Computed properties of AuCuCd2Si2 (F222)

AuCuCd2Si2 was derived from AuCuZn2Si2 (F222; itself made from Al2Cu by substitution) by replacing Zn by Cd.

PBEsol: plane-wave DFT (Quantum ESPRESSO), gave the structure
MACE-MPA-0: machine-learned potential, relaxed for itself

Computing times, on virtual CPUs of a shared server
Method | k-points | One run
PBEsol (Quantum ESPRESSO) | 9×9×9 | 2.2 min on 8 CPUs
MACE-MPA-0 | n/a | under 1 s on 1 CPU
One run is the wall time to compute the 6-atom cell from scratch, at fixed geometry with those k-points, plus any analysis of its bands, orbitals and charges, which differs between methods.

A machine-learned potential finds that this structure, once disturbed, distorts and gains at least 44 meV per atom. The density of states is a broadened average over interpolated bands, and can be 20% or more from the value at the Fermi level itself.

The crystal is orthorhombic (F222). Its primitive cell in extended XYZ format, in Å:
6
Lattice="0 4.0902 4.7357 2.6455 0 4.7357 2.6455 4.0902 0" pbc="T T T"
Si 1.323 2.045 1.065
Si 1.323 2.045 3.67
Cu 2.646 4.09 4.736
Cd 3.968 7.489 7.104
Cd 3.968 4.782 7.104
Au 0 0 0

At 0 K, MACE-MPA-0 finds almost no stiffness against one strain. In PBEsol it is unstable against its elements.

Formation energy (eV/atom): PBEsol gives 0.157, MACE-MPA-0 gives 0.181
Volume per atom (Å³): PBEsol gives 17.08, MACE-MPA-0 gives 17.85
Density of states at E_F (states/eV per atom): PBEsol gives 0.35

It has no band gap in PBEsol. Local-orbital vdW-DF in the program SIESTA disagrees on the volume per atom, giving 19.40 Å³.